Relaxed structures: MgHgSe2

One point defect at a time was put into MgHgSe2: Mg vacancy; Se vacancy (next to 3 Hg and 1 Mg); O interstitial. The perfect cell has 32 atoms. Its lattice was held, and the atoms relaxed.

MgHgSe2 (Pmn21), relaxed in r2SCAN+D4:
{"group": "Pmn2_1", "cell": {"a": 4.287, "b": 8.509, "c": 6.036}, "sites": [["Hg", "2a", 0, 0.3664, 0.9955], ["Mg", "2a", 0, 0.8773, 0.0008], ["Se", "2a", 0, 0.1131, 0.7346], ["Se", "2a", 0, 0.6303, 0.7574]]}

A neutral Mg vacancy in MgHgSe2 (Pmn21), 32-atom cell, relaxed in r2SCAN:
31
Lattice="0 8.5389 6.0587 0 -8.5389 6.0587 8.6059 0 -6.0587" pbc="T T T"
Mg 6.466 -1.009 -2.997
Se 4.284 -0.973 -1.591
Hg 4.284 -3.129 0.018
Mg 4.335 1.062 0.037
Se 6.543 0.971 1.335
Se 6.447 -7.515 1.451
Se 6.498 -3.154 1.544
Se 2.159 1.024 1.451
Se 2.123 -3.17 1.587
Se 6.483 5.369 1.587
Hg 2.181 -5.54 2.925
Hg 6.425 2.999 2.925
Mg 6.471 -0.988 3
Hg 6.573 -5.345 3.076
Mg 2.14 -1.009 3.062
Hg 2.033 3.194 3.076
Se 0 -5.388 4.55
Se 4.322 -0.973 4.468
Se 0 -0.893 4.47
Se 4.312 -5.352 4.573
Se 4.294 3.187 4.573
Se 0 2.941 4.733
Hg 0 -3.058 5.883
Hg 0 5.268 5.947
Mg 0 -7.491 6.089
Hg 4.322 -3.129 6.076
Mg 4.271 1.062 6.096
Se 2.063 0.971 7.393
Se 2.108 -3.154 7.603
Mg 2.135 -0.988 9.059
Se 0 -1.005 10.548

A neutral Mg vacancy in MgHgSe2 (Pmn21), 32-atom cell, relaxed in PBEsol:
31
Lattice="0 8.4899 6.0216 0 -8.4899 6.0216 8.5835 0 -6.0216" pbc="T T T"
Mg 6.471 -1.015 -2.962
Se 4.273 -0.973 -1.578
Hg 4.272 -3.108 0.019
Mg 4.344 1.064 0.049
Se 6.591 0.987 1.291
Se 6.425 -7.465 1.452
Se 6.48 -3.153 1.52
Se 2.158 1.025 1.452
Se 2.117 -3.17 1.566
Se 6.467 5.32 1.566
Hg 2.183 -5.514 2.914
Hg 6.401 2.976 2.914
Mg 6.456 -0.972 2.966
Hg 6.559 -5.318 3.064
Mg 2.112 -1.015 3.059
Hg 2.025 3.172 3.064
Se 4.311 -0.973 4.443
Se 0 -5.341 4.5
Se 4.303 -5.309 4.53
Se 0 -0.841 4.51
Se 4.281 3.18 4.53
Se 0 2.903 4.711
Hg 0 -3.046 5.853
Hg 0 5.221 5.923
Mg 0 -7.444 6.046
Hg 4.311 -3.108 6.041
Mg 4.239 1.064 6.071
Se 1.993 0.987 7.313
Se 2.103 -3.153 7.542
Mg 2.127 -0.972 8.987
Se 0 -1.025 10.489

A neutral Mg vacancy in MgHgSe2 (Pmn21), 32-atom cell, relaxed in r2SCAN+D4:
31
Lattice="0 8.509 6.0359 0 -8.509 6.0359 8.5748 0 -6.0359" pbc="T T T"
Mg 6.448 -1.002 -2.976
Se 4.264 -0.967 -1.588
Hg 4.267 -3.114 0.022
Mg 4.323 1.059 0.038
Se 6.54 0.965 1.31
Se 6.421 -7.49 1.447
Se 2.154 1.019 1.447
Se 6.479 -3.148 1.539
Se 2.111 -3.155 1.586
Se 6.463 5.354 1.586
Hg 2.173 -5.526 2.906
Hg 6.402 2.983 2.906
Mg 6.451 -0.983 2.981
Hg 6.554 -5.329 3.072
Mg 2.127 -1.002 3.059
Hg 2.021 3.18 3.072
Se 4.311 -0.967 4.447
Se 0 -5.372 4.531
Se 0 -0.86 4.476
Se 4.294 -5.332 4.555
Se 4.281 3.177 4.555
Se 0 2.911 4.734
Hg 0 -3.046 5.848
Hg 0 5.245 5.92
Mg 0 -7.466 6.068
Hg 4.308 -3.114 6.057
Mg 4.252 1.059 6.074
Se 2.035 0.965 7.346
Se 2.096 -3.148 7.574
Mg 2.124 -0.983 9.017
Se 0 -1.003 10.507

A neutral Se vacancy (next to 3 Hg and 1 Mg) in MgHgSe2 (Pmn21), 32-atom cell, relaxed in r2SCAN:
31
Lattice="0 8.5389 6.0587 0 -8.5389 6.0587 8.6059 0 -6.0587" pbc="T T T"
Mg 6.397 -1.093 -3.085
Se 4.297 -0.984 -1.596
Hg 4.184 -3.273 -0.152
Mg 4.328 1.093 -0.03
Se 6.44 -7.54 1.42
Se 2.165 0.999 1.42
Se 6.476 1.045 1.395
Se 6.366 -3.17 1.539
Se 2.158 -3.243 1.566
Se 6.448 5.296 1.566
Mg 2.209 -1.093 2.974
Mg 6.4 -0.988 2.956
Hg 6.359 -5.383 3.103
Hg 2.247 3.155 3.103
Hg 1.374 -5.43 3.26
Hg 7.232 3.109 3.26
Se 4.008 -5.426 4.426
Se 0 -0.991 4.37
Se 4.598 3.113 4.426
Se 4.309 -0.984 4.462
Se 0 3.202 4.555
Hg 4.422 -3.273 5.907
Mg 0 1.055 6.009
Mg 4.278 1.093 6.028
Hg 0 5.469 6.096
Mg 0 -7.788 6.191
Hg 0 -2.679 6.389
Se 2.13 1.045 7.454
Se 2.24 -3.17 7.598
Mg 2.206 -0.988 9.015
Se 0 -0.974 10.411

A neutral Se vacancy (next to 3 Hg and 1 Mg) in MgHgSe2 (Pmn21), 32-atom cell, relaxed in PBEsol:
31
Lattice="0 8.4899 6.0216 0 -8.4899 6.0216 8.5835 0 -6.0216" pbc="T T T"
Mg 6.388 -1.101 -3.08
Se 4.298 -0.988 -1.567
Hg 4.192 -3.251 -0.125
Mg 4.318 1.113 -0.031
Se 6.438 -7.488 1.398
Se 2.146 1.002 1.398
Se 6.46 1.051 1.412
Se 6.352 -3.178 1.531
Se 2.144 -3.268 1.556
Se 6.44 5.222 1.556
Mg 2.195 -1.101 2.942
Mg 6.375 -1.002 2.949
Hg 6.353 -5.385 3.085
Hg 2.23 3.105 3.085
Hg 1.382 -5.423 3.237
Hg 7.201 3.067 3.237
Se 4 -5.372 4.379
Se 0 -0.987 4.351
Se 4.584 3.118 4.379
Se 4.285 -0.988 4.454
Se 0 3.207 4.527
Hg 4.391 -3.251 5.897
Mg 0 -7.606 6.044
Mg 0 1.059 5.978
Mg 4.265 1.113 5.991
Hg 0 5.461 6.066
Hg 0 -2.646 6.367
Se 2.124 1.051 7.433
Se 2.231 -3.178 7.552
Mg 2.209 -1.002 8.971
Se 0 -0.981 10.354

A neutral Se vacancy (next to 3 Hg and 1 Mg) in MgHgSe2 (Pmn21), 32-atom cell, relaxed in r2SCAN+D4:
31
Lattice="0 8.509 6.0359 0 -8.509 6.0359 8.5748 0 -6.0359" pbc="T T T"
Mg 6.38 -1.092 -3.084
Se 4.286 -0.979 -1.592
Hg 4.159 -3.259 -0.149
Mg 4.318 1.092 -0.027
Se 6.426 -7.516 1.395
Se 2.148 0.993 1.395
Se 6.454 1.051 1.402
Se 6.341 -3.166 1.527
Se 2.146 -3.254 1.577
Se 6.428 5.255 1.577
Mg 6.375 -0.991 2.941
Mg 2.195 -1.092 2.952
Hg 6.348 -5.379 3.079
Hg 2.227 3.13 3.079
Hg 1.373 -5.426 3.303
Hg 7.201 3.083 3.303
Se 0 -0.978 4.35
Se 3.998 -5.409 4.407
Se 4.289 -0.979 4.443
Se 4.577 3.1 4.407
Se 0 3.199 4.544
Hg 4.416 -3.259 5.887
Mg 0 1.058 5.992
Mg 4.257 1.092 6.009
Mg 0 -7.685 6.1
Hg 0 5.472 6.086
Hg 0 -2.679 6.348
Se 2.121 1.051 7.437
Se 2.234 -3.166 7.563
Mg 2.2 -0.991 8.976
Se 0 -0.971 10.367

A neutral O interstitial in MgHgSe2 (Pmn21), 32-atom cell, relaxed in r2SCAN:
33
Lattice="0 8.5389 6.0587 0 -8.5389 6.0587 8.6059 0 -6.0587" pbc="T T T"
Mg 6.421 -1.146 -2.937
Se 4.275 -1.065 -1.511
Se 8.556 -1.111 -1.505
Se 8.597 3.026 -1.472
Se 8.553 -5.614 -1.358
Mg 4.577 1.014 -0.076
Hg 4.305 -3.161 0.198
Se 2.403 1.622 1.187
Se 6.397 -7.684 1.492
Se 6.572 0.938 1.492
Se 6.451 5.369 1.53
Se 6.535 -3.169 1.614
O 1.381 0.127 1.566
Se 2.109 -3.325 1.652
Hg 6.448 -5.451 2.929
Mg 1.948 -1.112 2.942
Hg 6.514 3.173 2.993
Mg 6.448 -1.072 3.093
Hg 2.136 -5.535 3.213
Hg 2.257 3.324 3.295
Se 4.184 -0.931 4.34
Se 8.597 -1.078 4.502
Se 4.382 -5.351 4.626
Se 4.437 3.174 4.715
Hg 0.076 -3.347 6.034
Hg 4.286 -3.023 6.001
Hg 0.049 5.266 6.03
Mg 0.08 0.937 6.106
Mg 4.298 0.997 6.068
Mg 0.043 -7.785 6.304
Se 2.199 0.946 7.541
Se 2.189 -3.124 7.652
Mg 2.143 -1.047 9.147

A neutral O interstitial in MgHgSe2 (Pmn21), 32-atom cell, relaxed in PBEsol:
33
Lattice="0 8.4899 6.0216 0 -8.4899 6.0216 8.5835 0 -6.0216" pbc="T T T"
Mg 6.402 -1.155 -2.924
Se 4.266 -1.085 -1.492
Se 8.534 -1.115 -1.494
Se 8.537 -5.565 -1.347
Mg 4.593 1.001 -0.076
Hg 4.297 -3.16 0.197
Se 2.396 1.643 1.123
Se 6.364 -7.621 1.503
O 1.376 0.153 1.544
Se 6.569 0.947 1.504
Se 6.443 5.315 1.503
Se 2.11 -3.314 1.634
Se 6.511 -3.187 1.601
Mg 1.945 -1.095 2.913
Hg 6.433 -5.426 2.974
Hg 6.502 3.158 3.004
Mg 6.423 -1.086 3.069
Hg 2.125 -5.494 3.192
Hg 2.262 3.29 3.222
Se 4.169 -0.938 4.318
Se 8.564 -1.091 4.478
Se 0.017 3.023 4.543
Se 4.348 -5.305 4.608
Se 4.413 3.166 4.664
Hg 0.063 -3.313 6.018
Hg 4.283 -2.998 5.98
Mg 4.285 0.997 6.028
Hg 0.058 5.231 6.002
Mg 0.086 0.938 6.068
Mg 0.012 -7.738 6.261
Se 2.195 0.956 7.507
Se 2.183 -3.102 7.589
Mg 2.134 -1.04 9.103

A neutral O interstitial in MgHgSe2 (Pmn21), 32-atom cell, relaxed in r2SCAN+D4:
33
Lattice="0 8.509 6.0359 0 -8.509 6.0359 8.5748 0 -6.0359" pbc="T T T"
Mg 6.397 -1.147 -2.918
Se 4.253 -1.056 -1.505
Se 8.526 -1.109 -1.497
Se 8.555 3.011 -1.47
Se 8.513 -5.601 -1.355
Mg 4.56 1.018 -0.076
Hg 4.281 -3.13 0.212
Se 2.395 1.624 1.185
Se 6.372 -7.668 1.484
Se 6.548 0.931 1.486
Se 6.428 5.357 1.518
Se 6.518 -3.152 1.604
O 1.379 0.124 1.552
Se 2.094 -3.323 1.656
Hg 6.419 -5.434 2.896
Mg 1.939 -1.11 2.928
Hg 6.484 3.165 2.967
Mg 6.424 -1.07 3.085
Hg 2.133 -5.532 3.216
Hg 2.255 3.294 3.308
Se 4.164 -0.918 4.315
Se 8.566 -1.073 4.482
Se 4.374 -5.323 4.61
Se 4.435 3.175 4.709
Hg 0.091 -3.342 6.01
Hg 4.265 -2.996 5.977
Mg 4.284 0.998 6.041
Hg 0.054 5.247 6
Mg 0.08 0.934 6.083
Mg 0.042 -7.755 6.277
Se 2.193 0.941 7.508
Se 2.186 -3.126 7.633
Mg 2.133 -1.046 9.107
